Crystal record: WVSi2 (P4mm)

WVSi2 was derived from WMoSi2 (P4mm) by replacing Mo by V.

Method
r2SCAN: meta-GGA DFT (our DFT code), gave the structure
HSE06: hybrid DFT (our DFT code), relaxed for itself

Computing times, on virtual CPUs of a shared Intel Xeon server
Method | k-points | One run
r2SCAN (our DFT code) | 12×12×7 | 59 s on 1 CPU
LAK (VASP) | 12×12×7 | not given
HSE06 (our DFT code) | 10×10×6 | 98 s on 2 CPUs
RPA@r2SCAN (VASP) | n/a | not given
One run is the wall time to compute the 4-atom cell from scratch, at fixed geometry with those k-points, plus any analysis of its bands, orbitals and charges, which differs between methods. The RPA's time for a cell covers about twenty starts of its program, on the primitive cell and several k-meshes, which count as one run.

The plasma energy is the unscreened one, from the bands' slopes on the Fermi surface, which was sampled on a fine grid of its own, and not on the k-mesh. It is not the plasmon's energy, which is shifted by transitions between bands. Among metals that have been measured, Drude fits to optical data mostly come within 10% of such values for simple and noble metals. They are up to about 40% lower for transition metals and their compounds, and lower still for strongly correlated ones. The mean over directions is a root mean square, and can be far from the value in any one direction: here the values in the basal plane and along c differ by a factor of up to 2.2. Spin-orbit coupling can matter with W: in tests on metals with 5d elements, it lowered the plasma energy by 5% typically and 17% at most. The resistivity is only the part that phonons cause in a perfect, ordered crystal, by the Boltzmann equation with harmonic phonons and no thermal expansion. In tests, half of 74 compounds measured 1.1 to 2 times r2SCAN's value, or 1.2 to 2.1 times PBEsol's, in part from their defects. A quarter measured more, carbides often several times as much, and a few about a third less than was computed. Spin-orbit coupling is left out, and can matter with W: in tests with Ta, W, Re, Ir and Pt, leaving it out put the resistivity 4 to 36% low. The mean over directions is the inverse of the mean conductivity, and is near a polycrystal's value. HSE06 tends to make a metal's bands too wide and its moments too large, so a GGA is often nearer to measurement.

Structure
data_WVSi2
_symmetry_space_group_name_H-M 'P4mm'
_symmetry_Int_Tables_number 99
_cell_length_a 3.16
_cell_length_b 3.16
_cell_length_c 5.349
_cell_angle_alpha 90
_cell_angle_beta 90
_cell_angle_gamma 90
loop_
_atom_site_label
_atom_site_fract_x
_atom_site_fract_y
_atom_site_fract_z
Si1 0 0 0.5201
Si2 0.5 0.5 0.7726
V1 0.5 0.5 0.2903
W1 0 0 0.0125

Properties
Property | Method and value
Formation energy (eV/atom) | r2SCAN gives −0.323, HSE06 gives −0.381
Volume per atom (Å³) | r2SCAN gives 13.36, HSE06 gives 13.27
Resistivity from phonons at 300 K (mean over directions), in μΩ cm | r2SCAN gives 20.6
Drude plasma energy (mean over directions), in eV | r2SCAN gives 3.97

It has no band gap in r2SCAN, and the states at the Fermi level are mainly V d and W d. It has none in HSE06 either.

Stability
At 0 K, r2SCAN finds no imaginary vibration in a supercell of 128 atoms. The RPA's numerical error is about 5 meV per atom in a crystal with a clear gap and 15 in one without, or at times three times that, so it doesn't resolve smaller differences. In RPA@r2SCAN (VASP), at the r2SCAN geometry, this crystal's formation energy from the elements is −0.271 eV/atom.